Crystal record: LiInHf2O6 (R3)

LiInHf2O6 was modelled from LiInTi2O6 (R3; itself made from NiTiO3 by substitution) by replacing Ti by Hf.

The geometry is from PBEsol (VASP, 520 eV cutoff) under symmetry constraints. Single-point runs followed with r2SCAN (VASP). Values from the machine-learned potential SevenNet-0 follow a separate relaxation.

Computing times, on virtual CPUs of a shared server
Method | k-points | One run
PBEsol (VASP) | 6×6×6 | 2 min on 1 CPU
r2SCAN (VASP) | 6×6×6 | 6.1 min on 2 CPUs
SevenNet-0 | n/a | under 1 s on 1 CPU
One run is the wall time to compute the 10-atom cell from scratch, at fixed geometry with those k-points, plus any analysis of its bands, orbitals and charges, which differs between methods.

In PBEsol, the valence edge lies off the points of symmetry and was only roughly located, which at times puts the hole mass 10% or more off.

The crystal is trigonal (R3). Its primitive cell in fractional coordinates:
a, b, c = 5.727, 5.727, 5.727 Å; α, β, γ = 55.98°, 55.98°, 55.98°
Li 0.6315 0.6315 0.6315
O 0.2241 0.5547 0.963
O 0.963 0.2241 0.5547
O 0.5547 0.963 0.2241
O 0.7652 0.4471 0.0574
O 0.0574 0.7652 0.4471
O 0.4471 0.0574 0.7652
Hf 0.148 0.148 0.148
Hf 0.8525 0.8525 0.8525
In 0.3565 0.3565 0.3565

Li has 6 O at 2.12 to 2.44 Å; Hf has 6 O at 2.02 to 2.15 Å; In has 6 O at 2.14 to 2.24 Å.

Property | Method and value
Band gap (eV) | PBEsol gives 3.99, r2SCAN gives 4.77
Formation energy (eV/atom) | PBEsol gives −2.876, SevenNet-0 gives −2.822
Volume per atom (Å³) | PBEsol gives 12.05, SevenNet-0 gives 12.48
Bulk modulus (GPa) | SevenNet-0 gives 107
Harmonic-mean electron mass (m_e) | PBEsol gives 0.495
Harmonic-mean hole mass (m_e) | PBEsol gives 1.73

In PBEsol the gap is indirect; the valence edge is mainly O p.

At 0 K, SevenNet-0 finds no imaginary vibration in a supercell of 80 atoms.